Relaxed structures: Li2MnV3O8

A uniaxial stress strained Li2MnV3O8 along [0001]. Positive strain is tensile. Indices refer to the conventional cell of the ordered crystal (R3m). On the cubic axes of the simpler crystal in which Li and V aren't told apart, [0001] is of the type <111>. The atoms and the rest of the lattice relaxed, so that the only stress is the imposed one.

Li2MnV3O8 (R3m), -0.5% uniaxial strain along [0001], spin-polarized, relaxed in PBE (VASP):
{"group": "R3m", "cell": {"a": 5.801, "c": 14.736}, "sites": [["Li", "3a", 0, 0, 0.1187], ["Li", "3a", 0, 0, 0.503], ["Mn", "3a", 0, 0, 0.8745], ["O", "3a", 0, 0, 0.2527], ["O", "3a", 0, 0, 0.7381], ["O", "9b", 0.0236, 0.5118, 0.2635], ["O", "9b", 0.1793, 0.3586, 0.0732], ["V", "9b", 0.0208, 0.5104, 0.0001]]}

Li2MnV3O8 (R3m), -1% uniaxial strain along [0001], spin-polarized, relaxed in PBE (VASP):
{"group": "R3m", "cell": {"a": 5.808, "c": 14.662}, "sites": [["Li", "3a", 0, 0, 0.497], ["Li", "3a", 0, 0, 0.8816], ["Mn", "3a", 0, 0, 0.1252], ["O", "3a", 0, 0, 0.2618], ["O", "3a", 0, 0, 0.7476], ["O", "9b", 0.0254, 0.5127, 0.2599], ["O", "9b", 0.1785, 0.357, 0.0699], ["V", "9b", 0.1771, 0.3542, 0.3332]]}

Li2MnV3O8 (R3m), -1.5% uniaxial strain along [0001], spin-polarized, relaxed in PBE (VASP):
{"group": "R3m", "cell": {"a": 5.815, "c": 14.588}, "sites": [["Li", "3a", 0, 0, 0.118], ["Li", "3a", 0, 0, 0.503], ["Mn", "3a", 0, 0, 0.8752], ["O", "3a", 0, 0, 0.2522], ["O", "3a", 0, 0, 0.7383], ["O", "9b", 0.0238, 0.5119, 0.2633], ["O", "9b", 0.1795, 0.3589, 0.0736], ["V", "9b", 0.0209, 0.5105, 0.0001]]}

Li2MnV3O8 (R3m), -1.5% uniaxial strain along [0001], other dimensions held, spin-polarized, relaxed in PBE (VASP):
{"group": "R3m", "cell": {"a": 5.795, "c": 14.588}, "sites": [["Li", "3a", 0, 0, 0.4971], ["Li", "3a", 0, 0, 0.8815], ["Mn", "3a", 0, 0, 0.1252], ["O", "3a", 0, 0, 0.2619], ["O", "3a", 0, 0, 0.7479], ["O", "9b", 0.025, 0.5125, 0.2595], ["O", "9b", 0.1785, 0.3569, 0.0703], ["V", "9b", 0.1771, 0.3541, 0.3332]]}
